Relaxed structures: SnClI

A uniaxial stress strained SnClI along [010]. Positive strain is tensile. Indices refer to the conventional cell of the ordered crystal (Pnma). The atoms and the rest of the lattice relaxed, so that the only stress is the imposed one.

SnClI (Pnma), -1% uniaxial strain along [010], relaxed in r2SCAN+rVV10 (VASP):
{"group": "Pnma", "cell": {"a": 8.553, "b": 4.34, "c": 10.215}, "sites": [["Cl", "4c", 0.1435, 0.25, 0.5534], ["I", "4c", 0.0076, 0.25, 0.1698], ["Sn", "4c", 0.1411, 0.75, 0.3511]]}

SnClI (Pnma), -1% uniaxial strain along [010], relaxed in rev-vdW-DF2 (VASP):
{"group": "Pnma", "cell": {"a": 8.463, "b": 4.342, "c": 10.153}, "sites": [["Cl", "4c", 0.1462, 0.25, 0.5536], ["I", "4c", 0.0072, 0.25, 0.1686], ["Sn", "4c", 0.1512, 0.75, 0.3527]]}

SnClI (Pnma), -0.5% uniaxial strain along [010], relaxed in r2SCAN+rVV10 (VASP):
{"group": "Pnma", "cell": {"a": 8.541, "b": 4.362, "c": 10.185}, "sites": [["Cl", "4c", 0.1433, 0.25, 0.5534], ["I", "4c", 0.0085, 0.25, 0.1699], ["Sn", "4c", 0.1416, 0.75, 0.3511]]}

SnClI (Pnma), -0.5% uniaxial strain along [010], relaxed in rev-vdW-DF2 (VASP):
{"group": "Pnma", "cell": {"a": 8.453, "b": 4.364, "c": 10.114}, "sites": [["Cl", "4c", 0.1458, 0.25, 0.5538], ["I", "4c", 0.0085, 0.25, 0.1685], ["Sn", "4c", 0.1521, 0.75, 0.3529]]}

SnClI (Pnma), +0.5% uniaxial strain along [010], relaxed in r2SCAN+rVV10 (VASP):
{"group": "Pnma", "cell": {"a": 8.516, "b": 4.406, "c": 10.121}, "sites": [["Cl", "4c", 0.1429, 0.25, 0.5535], ["I", "4c", 0.0106, 0.25, 0.17], ["Sn", "4c", 0.1428, 0.75, 0.3512]]}

SnClI (Pnma), +0.5% uniaxial strain along [010], relaxed in rev-vdW-DF2 (VASP):
{"group": "Pnma", "cell": {"a": 8.428, "b": 4.407, "c": 10.047}, "sites": [["Cl", "4c", 0.1453, 0.25, 0.5539], ["I", "4c", 0.0107, 0.25, 0.1687], ["Sn", "4c", 0.1536, 0.75, 0.3531]]}

SnClI (Pnma), +1% uniaxial strain along [010], relaxed in r2SCAN+rVV10 (VASP):
{"group": "Pnma", "cell": {"a": 8.505, "b": 4.427, "c": 10.091}, "sites": [["Cl", "4c", 0.1427, 0.25, 0.5534], ["I", "4c", 0.0116, 0.25, 0.1701], ["Sn", "4c", 0.1434, 0.75, 0.3513]]}

SnClI (Pnma), +1% uniaxial strain along [010], relaxed in rev-vdW-DF2 (VASP):
{"group": "Pnma", "cell": {"a": 8.415, "b": 4.429, "c": 10.012}, "sites": [["Cl", "4c", 0.1451, 0.25, 0.554], ["I", "4c", 0.0118, 0.25, 0.1686], ["Sn", "4c", 0.1543, 0.75, 0.3532]]}

SnClI (Pnma), +1% uniaxial strain along [010], other dimensions held, relaxed in r2SCAN+rVV10 (VASP):
{"group": "Pnma", "cell": {"a": 8.53, "b": 4.427, "c": 10.148}, "sites": [["Cl", "4c", 0.143, 0.25, 0.553], ["I", "4c", 0.0104, 0.25, 0.1707], ["Sn", "4c", 0.1413, 0.75, 0.3511]]}

SnClI (Pnma), +1% uniaxial strain along [010], other dimensions held, relaxed in rev-vdW-DF2 (VASP):
{"group": "Pnma", "cell": {"a": 8.44, "b": 4.429, "c": 10.082}, "sites": [["Cl", "4c", 0.1455, 0.25, 0.5533], ["I", "4c", 0.0103, 0.25, 0.1693], ["Sn", "4c", 0.1514, 0.75, 0.3528]]}
